Relaxed structures: W3GeSi5

One point defect at a time was put into W3GeSi5: Si vacancy (next to 1 Ge, 4 Si and 5 W); O interstitial. The perfect cell has 27 atoms. Its lattice was held, and the atoms relaxed.

W3GeSi5 (Fmm2), relaxed in r2SCAN:
{"group": "Fmm2", "cell": {"a": 4.571, "b": 13.708, "c": 7.863}, "sites": [["Ge", "4a", 0, 0, 0.9995], ["Si", "4a", 0, 0, 0.3308], ["Si", "8c", 0, 0.1663, 0.5026], ["Si", "8c", 0, 0.1688, 0.8309], ["W", "4a", 0, 0, 0.6659], ["W", "8c", 0, 0.1677, 0.1684]]}

A neutral Si vacancy (next to 1 Ge, 4 Si and 5 W) in W3GeSi5 (Fmm2), 27-atom cell, relaxed in r2SCAN:
26
Lattice="0 0 -7.8632 -6.8565 0 -3.9316 0 6.8542 3.9316" pbc="T T T"
Si -6.808 0.055 -9.201
Ge -4.571 0.109 -7.909
Si -6.796 2.282 -7.866
Si -2.346 2.282 -7.866
Si -4.571 4.49 -7.868
W -0.071 2.296 -6.572
W -4.571 6.771 -6.59
W -2.273 4.566 -6.54
W -4.571 2.293 -6.439
Si -6.851 2.317 -5.236
Si -2.291 2.317 -5.236
Si -4.571 4.544 -5.234
Si -2.286 4.579 -3.923
Si -4.571 2.278 -3.782
W -2.215 2.296 -2.641
W -4.571 4.621 -2.639
W -0.013 4.566 -2.608
W -2.28 6.842 -2.631
Si -2.334 0.055 -1.338
Si -6.798 4.487 -1.333
Si -2.344 4.487 -1.333
Si -4.571 6.849 -1.312
Si 0 4.579 0.009
Ge -2.281 6.848 -0.019
W -0.006 6.842 1.3
Ge -0.004 6.848 3.913

A neutral O interstitial in W3GeSi5 (Fmm2), 27-atom cell, relaxed in r2SCAN:
28
Lattice="0 0 -7.8632 -6.8565 0 -3.9316 0 6.8542 3.9316" pbc="T T T"
Si -6.777 0.013 -9.172
Ge -4.499 0.008 -7.864
W -2.205 0.014 -6.561
O -6.218 1.702 -6.513
W -4.304 2.386 -6.541
W -6.794 4.627 -6.543
Si -2.22 2.321 -5.26
Si -4.501 4.571 -5.251
Ge -6.774 0.021 -3.97
Si -0.106 2.467 -3.969
Ge -2.219 0.022 -3.945
Si -4.499 2.284 -3.94
Si -6.763 4.587 -3.924
Si -2.233 4.608 -3.922
W -4.49 0.004 -2.629
W -6.756 2.277 -2.609
W -2.278 2.327 -2.611
W -4.499 4.555 -2.61
Si -2.226 0.018 -1.32
Si -4.507 2.321 -1.303
Si -6.772 4.554 -1.33
Si -2.234 4.573 -1.326
Si -4.471 6.833 -1.322
Si -0.127 2.521 -1.248
Si -2.231 2.275 0.014
Si -4.5 4.598 0.011
W -2.216 4.574 1.32
W 0.001 6.633 1.304

A neutral O interstitial in W3GeSi5 (Fmm2), 27-atom cell, relaxed in PBEsol:
28
Lattice="0 0 -7.8746 -6.8327 0 -3.9373 0 6.8326 3.9373" pbc="T T T"
Si -6.756 0.013 -9.183
Ge -4.487 0.012 -7.877
W -2.201 0.017 -6.571
W -4.289 2.386 -6.551
W -6.769 4.609 -6.553
O -6.18 1.68 -6.523
Si -2.211 2.314 -5.263
Si -4.486 4.562 -5.255
Ge -6.753 0.021 -3.978
Ge -2.215 0.023 -3.954
Si -0.097 2.449 -3.981
Si -4.485 2.279 -3.95
Si -6.742 4.572 -3.934
Si -2.225 4.593 -3.93
W -4.477 0.007 -2.632
W -6.731 2.268 -2.612
W -2.267 2.318 -2.615
W -4.486 4.544 -2.614
Si -2.222 0.02 -1.32
Si -4.492 2.314 -1.301
Si -6.751 4.54 -1.326
Si -2.226 4.56 -1.326
Si -4.461 6.818 -1.323
Si -0.116 2.501 -1.243
Si -2.223 2.27 0.01
Si -4.486 4.587 0.007
W -2.209 4.563 1.322
W -0.006 6.611 1.306
